Relaxed structures: InGa3Al4P8

In InGa3Al4P8, every P atom was replaced by N, As or Sb. Each began in the structure of InGa3Al4P8, and the atoms and the lattice relaxed within its symmetry.

InGa3Al4P8 (R3m), relaxed in HSE06 (VASP):
{"group": "R3m", "cell": {"a": 3.901, "c": 76.55}, "sites": [["Al", "3a", 0, 0, 0.2487], ["Al", "3a", 0, 0, 0.3769], ["Al", "3a", 0, 0, 0.4999], ["Al", "3a", 0, 0, 0.6231], ["Ga", "3a", 0, 0, 0.1256], ["Ga", "3a", 0, 0, 0.7513], ["Ga", "3a", 0, 0, 0.8744], ["In", "3a", 0, 0, 0.0003], ["P", "3a", 0, 0, 0.0336], ["P", "3a", 0, 0, 0.1566], ["P", "3a", 0, 0, 0.2797], ["P", "3a", 0, 0, 0.4078], ["P", "3a", 0, 0, 0.5309], ["P", "3a", 0, 0, 0.6538], ["P", "3a", 0, 0, 0.7822], ["P", "3a", 0, 0, 0.9053]]}

InGa3Al4N8 (R3m), relaxed in HSE06 (VASP):
{"group": "R3m", "cell": {"a": 3.172, "c": 62.533}, "sites": [["Al", "3a", 0, 0, 0.2487], ["Al", "3a", 0, 0, 0.3774], ["Al", "3a", 0, 0, 0.5005], ["Al", "3a", 0, 0, 0.6219], ["Ga", "3a", 0, 0, 0.1264], ["Ga", "3a", 0, 0, 0.7514], ["Ga", "3a", 0, 0, 0.8746], ["In", "3a", 0, 0, 0], ["N", "3a", 0, 0, 0.0347], ["N", "3a", 0, 0, 0.1576], ["N", "3a", 0, 0, 0.2789], ["N", "3a", 0, 0, 0.4075], ["N", "3a", 0, 0, 0.5305], ["N", "3a", 0, 0, 0.6516], ["N", "3a", 0, 0, 0.7825], ["N", "3a", 0, 0, 0.9058]]}

InGa3Al4As8 (R3m), relaxed in HSE06 (VASP):
{"group": "R3m", "cell": {"a": 4.051, "c": 79.461}, "sites": [["Al", "3a", 0, 0, 0.2488], ["Al", "3a", 0, 0, 0.3767], ["Al", "3a", 0, 0, 0.5], ["Al", "3a", 0, 0, 0.6232], ["As", "3a", 0, 0, 0.0334], ["As", "3a", 0, 0, 0.1566], ["As", "3a", 0, 0, 0.2798], ["As", "3a", 0, 0, 0.4077], ["As", "3a", 0, 0, 0.5309], ["As", "3a", 0, 0, 0.6539], ["As", "3a", 0, 0, 0.7821], ["As", "3a", 0, 0, 0.9054], ["Ga", "3a", 0, 0, 0.1256], ["Ga", "3a", 0, 0, 0.7512], ["Ga", "3a", 0, 0, 0.8744], ["In", "3a", 0, 0, 0.0003]]}

InGa3Al4Sb8 (R3m), relaxed in HSE06 (VASP):
{"group": "R3m", "cell": {"a": 4.388, "c": 85.993}, "sites": [["Al", "3a", 0, 0, 0.2488], ["Al", "3a", 0, 0, 0.3766], ["Al", "3a", 0, 0, 0.4999], ["Al", "3a", 0, 0, 0.6235], ["Ga", "3a", 0, 0, 0.1254], ["Ga", "3a", 0, 0, 0.7511], ["Ga", "3a", 0, 0, 0.8744], ["In", "3a", 0, 0, 0.0003], ["Sb", "3a", 0, 0, 0.0331], ["Sb", "3a", 0, 0, 0.1564], ["Sb", "3a", 0, 0, 0.28], ["Sb", "3a", 0, 0, 0.4077], ["Sb", "3a", 0, 0, 0.531], ["Sb", "3a", 0, 0, 0.6544], ["Sb", "3a", 0, 0, 0.782], ["Sb", "3a", 0, 0, 0.9054]]}

InGa3Al4As8 (R3m), held on the lattice of InGa3Al4P8, relaxed in HSE06 (VASP):
{"group": "R3m", "cell": {"a": 3.901, "c": 76.55}, "sites": [["Al", "3a", 0, 0, 0.2486], ["Al", "3a", 0, 0, 0.3769], ["Al", "3a", 0, 0, 0.4999], ["Al", "3a", 0, 0, 0.623], ["As", "3a", 0, 0, 0.0337], ["As", "3a", 0, 0, 0.1566], ["As", "3a", 0, 0, 0.2797], ["As", "3a", 0, 0, 0.4078], ["As", "3a", 0, 0, 0.5309], ["As", "3a", 0, 0, 0.6537], ["As", "3a", 0, 0, 0.7822], ["As", "3a", 0, 0, 0.9053], ["Ga", "3a", 0, 0, 0.1256], ["Ga", "3a", 0, 0, 0.7513], ["Ga", "3a", 0, 0, 0.8743], ["In", "3a", 0, 0, 0.0006]]}
